Relaxed structures: Al2Ir

In Al2Ir, one Ir atom in 8 was replaced by Ni or Ag. All runs used one cell of 24 atoms, in which the atoms and the lattice relaxed.

Ni substituting for Ir in Al2Ir (P4/mmm), 1 in 8, relaxed in PBE:
{"group": "I4/mmm", "cell": {"a": 8.563, "c": 11.164}, "sites": [["Al", "16n", 0, 0.2494, 0.1227], ["Al", "16n", 0, 0.2495, 0.3739], ["Ir", "2b", 0, 0, 0.5], ["Ir", "4c", 0, 0.5, 0], ["Ir", "4d", 0, 0.5, 0.25], ["Ir", "4e", 0, 0, 0.2426], ["Ni", "2a", 0, 0, 0]]}

Ag substituting for Ir in Al2Ir (P4/mmm), 1 in 8, relaxed in PBE:
{"group": "I4/mmm", "cell": {"a": 8.645, "c": 11.255}, "sites": [["Ag", "2a", 0, 0, 0], ["Al", "16n", 0, 0.2489, 0.3756], ["Al", "16n", 0, 0.2567, 0.1295], ["Ir", "2b", 0, 0, 0.5], ["Ir", "4c", 0, 0.5, 0], ["Ir", "4d", 0, 0.5, 0.25], ["Ir", "4e", 0, 0, 0.2439]]}
